Relaxed structures: Au2CuSn

In Au2CuSn, one Au atom in 16 (10-fold site) was replaced by Li, Pd or Pt. All runs used one cell of 32 atoms, in which the atoms and the lattice relaxed.

Au2CuSn (R3m), relaxed in r2SCAN:
{"group": "R3m", "cell": {"a": 4.367, "c": 13.751}, "sites": [["Au", "3a", 0, 0, 0.0014], ["Au", "3a", 0, 0, 0.7909], ["Cu", "3a", 0, 0, 0.4037], ["Sn", "3a", 0, 0, 0.2133]]}

Au2CuSn (R3m), relaxed in PBEsol:
{"group": "R3m", "cell": {"a": 4.336, "c": 13.605}, "sites": [["Au", "3a", 0, 0, 0.0003], ["Au", "3a", 0, 0, 0.7884], ["Cu", "3a", 0, 0, 0.4059], ["Sn", "3a", 0, 0, 0.2147]]}

Li substituting for Au (10-fold site) in Au2CuSn (R3m), 1 in 16, relaxed in r2SCAN:
{"group": "R3m", "cell": {"a": 8.719, "c": 27.297}, "sites": [["Au", "3a", 0, 0, 0.105], ["Au", "3a", 0, 0, 0.5037], ["Au", "3a", 0, 0, 0.9973], ["Au", "9b", 0.0008, 0.5004, 0.4962], ["Au", "9b", 0.0042, 0.5021, 0.1034], ["Au", "9b", 0.0075, 0.5038, 0.9985], ["Au", "9b", 0.1674, 0.3348, 0.9334], ["Cu", "3a", 0, 0, 0.2944], ["Cu", "3a", 0, 0, 0.7938], ["Cu", "9b", 0.0034, 0.5017, 0.2922], ["Cu", "9b", 0.1675, 0.335, 0.1341], ["Li", "3a", 0, 0, 0.6524], ["Sn", "3a", 0, 0, 0.3919], ["Sn", "3a", 0, 0, 0.89], ["Sn", "9b", 0.1685, 0.3371, 0.7233], ["Sn", "9b", 0.1827, 0.3654, 0.2303]]}

Li substituting for Au (10-fold site) in Au2CuSn (R3m), 1 in 16, relaxed in PBEsol:
{"group": "R3m", "cell": {"a": 8.653, "c": 27.009}, "sites": [["Au", "3a", 0, 0, 0.0033], ["Au", "3a", 0, 0, 0.498], ["Au", "3a", 0, 0, 0.8939], ["Au", "9b", 0.1667, 0.3334, 0.8359], ["Au", "9b", 0.1677, 0.3354, 0.7311], ["Au", "9b", 0.1683, 0.3367, 0.229], ["Au", "9b", 0.1722, 0.3444, 0.3346], ["Cu", "3a", 0, 0, 0.2084], ["Cu", "3a", 0, 0, 0.7083], ["Cu", "9b", 0.0006, 0.5003, 0.2007], ["Cu", "9b", 0.172, 0.3441, 0.0421], ["Li", "3a", 0, 0, 0.3403], ["Sn", "3a", 0, 0, 0.1118], ["Sn", "3a", 0, 0, 0.6091], ["Sn", "9b", 0.0062, 0.5031, 0.6106], ["Sn", "9b", 0.032, 0.516, 0.104]]}

Li substituting for Au (10-fold site) in Au2CuSn (R3m), 1 in 16, relaxed in HSE06:
{"group": "R3m", "cell": {"a": 8.8, "c": 27.005}, "sites": [["Au", "3a", 0, 0, 0.1054], ["Au", "3a", 0, 0, 0.5049], ["Au", "3a", 0, 0, 0.9973], ["Au", "9b", 0.0021, 0.501, 0.6016], ["Au", "9b", 0.0021, 0.5011, 0.1033], ["Au", "9b", 0.0107, 0.5053, 0.9982], ["Au", "9b", 0.167, 0.3341, 0.8304], ["Cu", "3a", 0, 0, 0.292], ["Cu", "3a", 0, 0, 0.7921], ["Cu", "9b", 0.0091, 0.5045, 0.2916], ["Cu", "9b", 0.1682, 0.3364, 0.1311], ["Li", "3a", 0, 0, 0.66], ["Sn", "3a", 0, 0, 0.393], ["Sn", "3a", 0, 0, 0.8897], ["Sn", "9b", 0.1697, 0.3394, 0.7242], ["Sn", "9b", 0.1795, 0.3589, 0.2291]]}

Pd substituting for Au (10-fold site) in Au2CuSn (R3m), 1 in 16, relaxed in r2SCAN:
{"group": "R3m", "cell": {"a": 8.716, "c": 27.419}, "sites": [["Au", "3a", 0, 0, 0.1035], ["Au", "3a", 0, 0, 0.5001], ["Au", "3a", 0, 0, 0.999], ["Au", "9b", 0.1667, 0.3334, 0.4385], ["Au", "9b", 0.1678, 0.3356, 0.8328], ["Au", "9b", 0.1688, 0.3377, 0.9375], ["Au", "9b", 0.1697, 0.3393, 0.3327], ["Cu", "3a", 0, 0, 0.3002], ["Cu", "3a", 0, 0, 0.7988], ["Cu", "9b", 0.0015, 0.5007, 0.7987], ["Cu", "9b", 0.1669, 0.3338, 0.6296], ["Pd", "3a", 0, 0, 0.6038], ["Sn", "3a", 0, 0, 0.3945], ["Sn", "3a", 0, 0, 0.8939], ["Sn", "9b", 0.0024, 0.5012, 0.3924], ["Sn", "9b", 0.1724, 0.3448, 0.2276]]}

Pd substituting for Au (10-fold site) in Au2CuSn (R3m), 1 in 16, relaxed in PBEsol:
{"group": "R3m", "cell": {"a": 8.652, "c": 27.146}, "sites": [["Au", "3a", 0, 0, 0.1045], ["Au", "3a", 0, 0, 0.5001], ["Au", "3a", 0, 0, 0.9993], ["Au", "9b", 0.0005, 0.5003, 0.1065], ["Au", "9b", 0.1677, 0.3355, 0.8335], ["Au", "9b", 0.1682, 0.3363, 0.939], ["Au", "9b", 0.169, 0.338, 0.3333], ["Cu", "3a", 0, 0, 0.2983], ["Cu", "3a", 0, 0, 0.7972], ["Cu", "9b", 0.0006, 0.5003, 0.2955], ["Cu", "9b", 0.002, 0.501, 0.7978], ["Pd", "3a", 0, 0, 0.6048], ["Sn", "3a", 0, 0, 0.3931], ["Sn", "3a", 0, 0, 0.8927], ["Sn", "9b", 0.0025, 0.5013, 0.3918], ["Sn", "9b", 0.1721, 0.3443, 0.2269]]}

Pd substituting for Au (10-fold site) in Au2CuSn (R3m), 1 in 16, relaxed in HSE06:
{"group": "R3m", "cell": {"a": 8.797, "c": 27.145}, "sites": [["Au", "3a", 0, 0, 0.1038], ["Au", "3a", 0, 0, 0.5001], ["Au", "3a", 0, 0, 0.999], ["Au", "9b", 0.0006, 0.5003, 0.1056], ["Au", "9b", 0.1677, 0.3355, 0.8332], ["Au", "9b", 0.1682, 0.3364, 0.9379], ["Au", "9b", 0.1684, 0.3367, 0.3332], ["Cu", "3a", 0, 0, 0.298], ["Cu", "3a", 0, 0, 0.7968], ["Cu", "9b", 0.0006, 0.5003, 0.2955], ["Cu", "9b", 0.0019, 0.5009, 0.7975], ["Pd", "3a", 0, 0, 0.6043], ["Sn", "3a", 0, 0, 0.3945], ["Sn", "3a", 0, 0, 0.8937], ["Sn", "9b", 0.0022, 0.5011, 0.3932], ["Sn", "9b", 0.173, 0.346, 0.2281]]}

Pt substituting for Au (10-fold site) in Au2CuSn (R3m), 1 in 16, relaxed in r2SCAN:
{"group": "R3m", "cell": {"a": 8.706, "c": 27.534}, "sites": [["Au", "3a", 0, 0, 0.1034], ["Au", "3a", 0, 0, 0.4974], ["Au", "3a", 0, 0, 0.9983], ["Au", "9b", 0.0001, 0.5001, 0.1049], ["Au", "9b", 0.1667, 0.3334, 0.8332], ["Au", "9b", 0.1677, 0.3355, 0.9379], ["Au", "9b", 0.1685, 0.337, 0.3332], ["Cu", "3a", 0, 0, 0.2989], ["Cu", "3a", 0, 0, 0.7983], ["Cu", "9b", 0.0031, 0.5016, 0.7993], ["Cu", "9b", 0.0038, 0.5019, 0.2972], ["Pt", "3a", 0, 0, 0.6011], ["Sn", "3a", 0, 0, 0.3931], ["Sn", "3a", 0, 0, 0.8934], ["Sn", "9b", 0.0009, 0.5004, 0.3929], ["Sn", "9b", 0.171, 0.3421, 0.2277]]}

Pt substituting for Au (10-fold site) in Au2CuSn (R3m), 1 in 16, relaxed in PBEsol:
{"group": "R3m", "cell": {"a": 8.642, "c": 27.25}, "sites": [["Au", "3a", 0, 0, 0.0011], ["Au", "3a", 0, 0, 0.5019], ["Au", "3a", 0, 0, 0.8953], ["Au", "9b", 0.0004, 0.5002, 0.4995], ["Au", "9b", 0.0016, 0.5008, 0.394], ["Au", "9b", 0.0038, 0.5019, 0.9997], ["Au", "9b", 0.1668, 0.3336, 0.2272], ["Cu", "3a", 0, 0, 0.2029], ["Cu", "3a", 0, 0, 0.7024], ["Cu", "9b", 0.168, 0.3361, 0.5352], ["Cu", "9b", 0.1684, 0.3368, 0.0372], ["Pt", "3a", 0, 0, 0.3973], ["Sn", "3a", 0, 0, 0.1075], ["Sn", "3a", 0, 0, 0.6078], ["Sn", "9b", 0.008, 0.504, 0.1064], ["Sn", "9b", 0.1671, 0.3342, 0.9412]]}

Pt substituting for Au (10-fold site) in Au2CuSn (R3m), 1 in 16, relaxed in HSE06:
{"group": "R3m", "cell": {"a": 8.789, "c": 27.237}, "sites": [["Au", "3a", 0, 0, 0.1036], ["Au", "3a", 0, 0, 0.4975], ["Au", "3a", 0, 0, 0.9986], ["Au", "9b", 0.0005, 0.5002, 0.1054], ["Au", "9b", 0.1669, 0.3338, 0.8336], ["Au", "9b", 0.1676, 0.3352, 0.9383], ["Au", "9b", 0.1682, 0.3364, 0.3336], ["Cu", "3a", 0, 0, 0.2973], ["Cu", "3a", 0, 0, 0.7969], ["Cu", "9b", 0.0033, 0.5017, 0.798], ["Cu", "9b", 0.0038, 0.5019, 0.2961], ["Pt", "3a", 0, 0, 0.6014], ["Sn", "3a", 0, 0, 0.3934], ["Sn", "3a", 0, 0, 0.8937], ["Sn", "9b", 0.0011, 0.5006, 0.3936], ["Sn", "9b", 0.1719, 0.3438, 0.2283]]}
